Relaxed structures: Hg3STe2

In Hg3STe2, every Hg atom was replaced by Zn or Cd. Each began in the structure of Hg3STe2, and the atoms and the lattice relaxed within its symmetry.

Hg3STe2 (Cmc21), relaxed in PBEsol (our DFT code):
{"group": "Cmc2_1", "cell": {"a": 13.355, "b": 7.676, "c": 7.289}, "sites": [["Hg", "4a", 0, 0.1494, 0.998], ["Hg", "8b", 0.155, 0.3197, 0.538], ["S", "4a", 0, 0.1554, 0.6473], ["Te", "8b", 0.1631, 0.3303, 0.1512]]}

Hg3STe2 (Cmc21), relaxed in SG4 (VASP):
{"group": "Cmc2_1", "cell": {"a": 13.371, "b": 7.689, "c": 7.289}, "sites": [["Hg", "4a", 0, 0.1508, 0.9982], ["Hg", "8b", 0.1548, 0.3198, 0.5381], ["S", "4a", 0, 0.1549, 0.647], ["Te", "8b", 0.1633, 0.3306, 0.1511]]}

Hg3STe2 (Cmc21), relaxed in vdW-DF-C09 (SIESTA):
{"group": "Cmc2_1", "cell": {"a": 13.463, "b": 7.726, "c": 7.3}, "sites": [["Hg", "4a", 0, 0.1474, 0.9974], ["Hg", "8b", 0.1551, 0.3193, 0.5399], ["S", "4a", 0, 0.1558, 0.6461], ["Te", "8b", 0.1626, 0.3298, 0.1502]]}

Zn3STe2 (Cmc21), relaxed in PBEsol (our DFT code):
{"group": "Cmc2_1", "cell": {"a": 12.345, "b": 7.104, "c": 6.75}, "sites": [["S", "4a", 0, 0.1548, 0.6493], ["Te", "8b", 0.1627, 0.3304, 0.1505], ["Zn", "4a", 0, 0.1417, 0.9972], ["Zn", "8b", 0.1523, 0.3165, 0.5381]]}

Zn3STe2 (Cmc21), relaxed in SG4 (VASP):
{"group": "Cmc2_1", "cell": {"a": 12.341, "b": 7.102, "c": 6.741}, "sites": [["S", "4a", 0, 0.1544, 0.6492], ["Te", "8b", 0.1626, 0.3305, 0.1504], ["Zn", "4a", 0, 0.1417, 0.9968], ["Zn", "8b", 0.1521, 0.3162, 0.5385]]}

Zn3STe2 (Cmc21), relaxed in vdW-DF-C09 (SIESTA):
{"group": "Cmc2_1", "cell": {"a": 12.504, "b": 7.182, "c": 6.823}, "sites": [["S", "4a", 0, 0.1545, 0.6494], ["Te", "8b", 0.1625, 0.3294, 0.1502], ["Zn", "4a", 0, 0.1401, 0.9957], ["Zn", "8b", 0.1514, 0.3161, 0.5391]]}

Cd3STe2 (Cmc21), relaxed in r2SCAN (our DFT code):
{"group": "Cmc2_1", "cell": {"a": 13.441, "b": 7.721, "c": 7.31}, "sites": [["Cd", "4a", 0, 0.1434, 0.999], ["Cd", "8b", 0.1543, 0.3203, 0.538], ["S", "4a", 0, 0.1574, 0.6483], ["Te", "8b", 0.1628, 0.3286, 0.1502]]}

Cd3STe2 (Cmc21), relaxed in PBEsol (our DFT code):
{"group": "Cmc2_1", "cell": {"a": 13.294, "b": 7.648, "c": 7.235}, "sites": [["Cd", "4a", 0, 0.1443, 0.9991], ["Cd", "8b", 0.1542, 0.3195, 0.538], ["S", "4a", 0, 0.1564, 0.6484], ["Te", "8b", 0.1628, 0.3296, 0.1502]]}

Cd3STe2 (Cmc21), relaxed in SG4 (VASP):
{"group": "Cmc2_1", "cell": {"a": 13.31, "b": 7.66, "c": 7.232}, "sites": [["Cd", "4a", 0, 0.1446, 0.999], ["Cd", "8b", 0.1542, 0.3195, 0.5383], ["S", "4a", 0, 0.1561, 0.6481], ["Te", "8b", 0.1629, 0.3298, 0.15]]}

Cd3STe2 (Cmc21), relaxed in vdW-DF-C09 (SIESTA):
{"group": "Cmc2_1", "cell": {"a": 13.35, "b": 7.668, "c": 7.273}, "sites": [["Cd", "4a", 0, 0.1432, 0.9983], ["Cd", "8b", 0.1538, 0.3199, 0.538], ["S", "4a", 0, 0.1567, 0.6487], ["Te", "8b", 0.1628, 0.3287, 0.1504]]}

Cd3STe2 (Cmc21), held on the lattice of Hg3STe2, relaxed in r2SCAN (our DFT code):
{"group": "Cmc2_1", "cell": {"a": 13.489, "b": 7.739, "c": 7.369}, "sites": [["Cd", "4a", 0, 0.1435, 0.9987], ["Cd", "8b", 0.1543, 0.3203, 0.5374], ["S", "4a", 0, 0.1575, 0.6488], ["Te", "8b", 0.1628, 0.3285, 0.1507]]}

Cd3STe2 (Cmc21), held on the lattice of Hg3STe2, relaxed in PBEsol (our DFT code):
{"group": "Cmc2_1", "cell": {"a": 13.355, "b": 7.676, "c": 7.289}, "sites": [["Cd", "4a", 0, 0.1442, 0.9991], ["Cd", "8b", 0.1542, 0.3195, 0.5375], ["S", "4a", 0, 0.1567, 0.6487], ["Te", "8b", 0.1628, 0.3295, 0.1505]]}

Cd3STe2 (Cmc21), held on the lattice of Hg3STe2, relaxed in SG4 (VASP):
{"group": "Cmc2_1", "cell": {"a": 13.37, "b": 7.689, "c": 7.289}, "sites": [["Cd", "4a", 0, 0.1445, 0.999], ["Cd", "8b", 0.1542, 0.3197, 0.5378], ["S", "4a", 0, 0.1565, 0.6484], ["Te", "8b", 0.1629, 0.3295, 0.1503]]}

Cd3STe2 (Cmc21), held on the lattice of Hg3STe2, relaxed in vdW-DF-C09 (SIESTA):
{"group": "Cmc2_1", "cell": {"a": 13.464, "b": 7.723, "c": 7.302}, "sites": [["Cd", "4a", 0, 0.1426, 0.9989], ["Cd", "8b", 0.1539, 0.3205, 0.5384], ["S", "4a", 0, 0.1576, 0.6485], ["Te", "8b", 0.1628, 0.3279, 0.1498]]}
